Cs2SrMnI5Br (I4mm)

This crystal was modelled from Cs2SrMgBr6 (Fm-3m) by replacing Mg by Mn, then replacing 83.3% of the Br by I in an ordered pattern.

Method
The geometry is from HSE06 (our DFT code, 420 eV cutoff) under symmetry constraints. Values from r2SCAN (our DFT code) and the machine-learned potential MACE-MPA-0 follow a separate relaxation.

Computing times, on virtual CPUs of a shared AMD EPYC server
Method | k-points | One run
HSE06 (our DFT code) | 4×4×4 | 1.9 min on 8 CPUs
r2SCAN (our DFT code) | 4×4×4 | 1.7 min on 2 CPUs
r2SCAN+rVV10 (our DFT code) | 4×4×4 | 78 s on 4 CPUs
HSEsol (our DFT code) | 2×2×2 | 64 s on 2 CPUs
MACE-MPA-0 | n/a | under 1 s on 1 CPU
PBEsol+DMFT (w2dynamics) | 6×6×6 | not given
One run is the wall time to compute the 10-atom cell from scratch, at fixed geometry with those k-points, plus any analysis of its bands, orbitals and charges, which differs between methods. Semilocal runs correct the energies, forces and stresses of HSEsol (our DFT code) for a coarse k-mesh, and a single run's time leaves them out. DMFT's k-points and times are for primitive cells, which can have fewer atoms, and one run covers its bands and all the iterations of its loop.

A machine-learned potential finds that this structure, once disturbed, distorts and gains at least 7 meV per atom. Spin-orbit coupling is left out of the properties listed below, though the crystal holds I. The formation energy's elemental references include the Br2 molecule, the I2 molecule and antiferromagnetic fcc Mn. Bulk Cs2SrMnI5Br was computed with parallel spins. At its relaxed geometry under PBEsol, one antiparallel start ends within 15 meV per magnetic atom, so the true order is left open.

Structure
The crystal is tetragonal (I4mm). Its primitive cell in POSCAR format:
Cs2SrMnI5Br
1.0
0 5.8805 6.1605
6.1605 0 6.1605
6.1605 5.8805 0
Mn I Br Sr Cs
1 5 1 1 2
Direct
0.5067 0.4933 0.5067
0.7417 0.2583 0.2657
0.2657 0.7343 0.7417
0.2624 0.7376 0.2624
0.2657 0.2583 0.7417
0.7417 0.7343 0.2657
0.7335 0.2665 0.7335
0.9881 0.0119 0.9881
0.2473 0.2527 0.2473
0.7473 0.7527 0.7473

Properties
Method | Band gap (eV) | Formation energy (eV/atom) | Spin moment per atom (μB) | Volume per atom (Å³)
HSE06 | 3.79 | −1.645 | 0.50 | 44.64
r2SCAN | 2.95 | −1.749 | 0.50 | 44.12
MACE-MPA-0 | n/a | −1.489 | n/a | 45.01

LDA in the program VASP disagrees on the band gap, giving 1.53 eV. PBEsol in our DFT code disagrees on the band gap, giving 1.72 eV. Dynamical mean-field theory (PBEsol+DMFT in w2dynamics; U = 6.8 eV and J = 0.76 eV on Mn d; a static U of 3 eV on Br p and 3 eV on I p) describes the paramagnet at 600 K. Such results depend on U and J, and a gap is typically 0.6 eV off. The paramagnet is an insulator, whose states are 11% Mn d just below the gap and 7% just above. It has a gap of about 4.2 eV and unscreened d moments of up to 4.9 μB.

Stability
At 0 K, HSE06 finds a vibration that is very soft or unstable.